Relaxed structures: Cs2PtC2

In Cs2PtC2, every Cs atom was replaced by K or Rb. Each began in the structure of Cs2PtC2, and the atoms and the lattice relaxed within its symmetry.

Cs2PtC2 (P-3m1), relaxed in PBEsol (VASP):
{"group": "P-3m1", "cell": {"a": 5.599, "c": 5.198}, "sites": [["C", "2c", 0, 0, 0.3773], ["Cs", "2d", "1/3", "2/3", 0.2714], ["Pt", "1a", 0, 0, 0]]}

K2PtC2 (P-3m1), relaxed in PBEsol (VASP):
{"group": "P-3m1", "cell": {"a": 5.11, "c": 5.183}, "sites": [["C", "2c", 0, 0, 0.3768], ["K", "2d", "1/3", "2/3", 0.2745], ["Pt", "1a", 0, 0, 0]]}

Rb2PtC2 (P-3m1), relaxed in PBEsol (VASP):
{"group": "P-3m1", "cell": {"a": 5.35, "c": 5.189}, "sites": [["C", "2c", 0, 0, 0.377], ["Pt", "1a", 0, 0, 0], ["Rb", "2d", "1/3", "2/3", 0.2752]]}

Rb2PtC2 (P-3m1), held on the lattice of Cs2PtC2, relaxed in PBEsol (VASP):
{"group": "P-3m1", "cell": {"a": 5.598, "c": 5.198}, "sites": [["C", "2c", 0, 0, 0.3767], ["Pt", "1a", 0, 0, 0], ["Rb", "2d", "1/3", "2/3", 0.268]]}

Rb2PtC2 (P-3m1), held on the lattice of Cs2PtC2, relaxed in PBE (GPAW):
{"group": "P-3m1", "cell": {"a": 5.764, "c": 5.244}, "sites": [["C", "2c", 0, 0, 0.3778], ["Pt", "1a", 0, 0, 0], ["Rb", "2d", "1/3", "2/3", 0.268]]}
